Orthorhombic Ta3SbO10 from first principles

Ta3SbO10 was modelled from Ta3NbO10 (Pm; itself made from Ta2O5 by substitution) by replacing Nb by Sb.

We optimised the atoms and lattice with plane-wave LDA in our DFT code, keeping the symmetry. We then ran the hybrid HSE06@PBE (GPAW) on the result. For comparison we relaxed it with the machine-learned potential MACE-MPA-0.

Computing times, on virtual CPUs of a shared Intel Xeon (Granite Rapids) server
Method | k-points | One run
LDA (our DFT code) | 6×6×2 | 98 s on 1 CPU
r2SCAN+D3(BJ) (our DFT code) | 6×6×2 | 48 s on 1 CPU
HSE06@PBE (GPAW) | 4×4×1 | not given
MACE-MPA-0 | n/a | under 1 s on 1 CPU
One run is the wall time to compute the 14-atom cell from scratch, at fixed geometry with those k-points, plus any analysis of its bands, orbitals and charges, which differs between methods.

data_Ta3SbO10
_symmetry_space_group_name_H-M 'Pmm2'
_symmetry_Int_Tables_number 25
_cell_length_a 3.815
_cell_length_b 3.823
_cell_length_c 12.932
_cell_angle_alpha 90
_cell_angle_beta 90
_cell_angle_gamma 90
loop_
_atom_site_label
_atom_site_fract_x
_atom_site_fract_y
_atom_site_fract_z
O1 0.5 0 0.1858
O2 0 0 0.3145
O3 0 0 0.6875
O4 0.5 0 0.8112
O5 0 0.5 0.8521
O6 0.5 0.5 0.6472
O7 0.5 0.5 0.3458
O8 0.5 0 0.4992
O9 0 0 0.0008
O10 0 0.5 0.1474
Sb1 0.5 0 0.6476
Ta1 0 0 0.149
Ta2 0.5 0 0.3557
Ta3 0 0 0.8562

Ta has 6 O at 1.86 to 2.20 Å; Sb has 6 O at 1.91 to 2.12 Å.

Property | Method and value
Band gap (eV) | LDA gives 1.51, HSE06@PBE gives 3.21
Formation energy (eV/atom) | LDA gives −2.723
Volume per atom (Å³) | LDA gives 13.47, MACE-MPA-0 gives 14.24
Harmonic-mean electron mass (m_e) | LDA gives 0.615
Harmonic-mean hole mass (m_e) | LDA gives 1.91

In LDA the gap is indirect; the valence edge is mainly O p; the conduction edge is mainly Sb s and O p.

At 0 K, MACE-MPA-0 finds a vibration that is very soft or unstable.